Relaxed structures: Ga2AlN3

In Ga2AlN3, every N atom was replaced by P, As or Sb. Each began in the structure of Ga2AlN3, and the atoms and the lattice relaxed within its symmetry.

Ga2AlP3 (Cm), relaxed in PBE (VASP):
{"group": "Cm", "cell": {"a": 14.445, "b": 3.884, "c": 9.277, "beta": 105.81}, "sites": [["Al", "2a", 0.2779, 0, 0.0553], ["Al", "2a", 0.4445, 0.5, 0.3886], ["Ga", "2a", 0.0554, 0.5, 0.1115], ["Ga", "2a", 0.111, 0.5, 0.7225], ["Ga", "2a", 0.2219, 0, 0.4449], ["Ga", "2a", 0.3885, 0.5, 0.7778], ["P", "2a", 0.097, 0, 0.5692], ["P", "2a", 0.1533, 0, 0.1801], ["P", "2a", 0.264, 0.5, 0.9032], ["P", "2a", 0.3198, 0.5, 0.5134], ["P", "2a", 0.4305, 0, 0.2363], ["P", "2a", 0.4861, 0, 0.8472]]}

Ga2AlAs3 (Cm), relaxed in PBE (VASP):
{"group": "Cm", "cell": {"a": 15.071, "b": 4.053, "c": 9.677, "beta": 105.84}, "sites": [["Al", "2a", 0.278, 0, 0.0553], ["Al", "2a", 0.4445, 0.5, 0.3885], ["As", "2a", 0.0969, 0, 0.569], ["As", "2a", 0.1533, 0, 0.1799], ["As", "2a", 0.2641, 0.5, 0.9036], ["As", "2a", 0.3199, 0.5, 0.5132], ["As", "2a", 0.4304, 0, 0.2365], ["As", "2a", 0.4861, 0, 0.8472], ["Ga", "2a", 0.0553, 0.5, 0.1117], ["Ga", "2a", 0.1111, 0.5, 0.7225], ["Ga", "2a", 0.2219, 0, 0.4449], ["Ga", "2a", 0.3885, 0.5, 0.7778]]}

Ga2AlSb3 (Cm), relaxed in PBE (VASP):
{"group": "Cm", "cell": {"a": 16.32, "b": 4.394, "c": 10.478, "beta": 105.9}, "sites": [["Al", "2a", 0.2777, 0, 0.0552], ["Al", "2a", 0.4445, 0.5, 0.3889], ["Ga", "2a", 0.0555, 0.5, 0.1112], ["Ga", "2a", 0.1112, 0.5, 0.7227], ["Ga", "2a", 0.2217, 0, 0.4451], ["Ga", "2a", 0.3887, 0.5, 0.7776], ["Sb", "2a", 0.0975, 0, 0.5701], ["Sb", "2a", 0.1528, 0, 0.1804], ["Sb", "2a", 0.2642, 0.5, 0.9026], ["Sb", "2a", 0.3192, 0.5, 0.5133], ["Sb", "2a", 0.431, 0, 0.2361], ["Sb", "2a", 0.4861, 0, 0.8468]]}
